Computed properties of HfZrTiTe6 (R3)

HfZrTiTe6 was modelled from HfZrTiSe6 (R3; itself made from HfSe2 by substitution) by replacing Se by Te.

Method
Structure relaxed by PBE+D3(BJ) in the program VASP. Also run on that structure: rSCAN (GPAW).

Computing times, on virtual CPUs of a shared server
Method | k-points | One run
PBE+D3(BJ) (VASP) | 7×7×7 | not given
rSCAN (GPAW) | 7×7×7 | 10 min on 8 CPUs
HSEsol (VASP) | 4×4×4 | not given
One run is the wall time to compute the 9-atom cell from scratch, at fixed geometry with those k-points, plus any analysis of its bands, orbitals and charges, which differs between methods.

The density of states is a broadened average over interpolated bands, and can be 20% or more from the value at the Fermi level itself.

Structure
Trigonal, R3 (No. 146, hexagonal axes), with a = 6.625 Å, c = 19.466 Å
Ti 3a (0, 0, 0.0001)
Te 9b (0.3417, 0.0101, 0.2418), 9b (0.3229, 0.3256, 0.0915)
Zr 3a (0, 0, 0.6668)
Hf 3a (0, 0, 0.3331)

Properties
Formation energy (eV/atom): PBE+D3(BJ) gives −0.787
Volume per atom (Å³): PBE+D3(BJ) gives 27.40
Density of states at E_F (states/eV per atom): PBE+D3(BJ) gives 0.40, rSCAN gives 0.33

It has no band gap in PBE+D3(BJ), and the states at the Fermi level are mainly Ti d and Te p.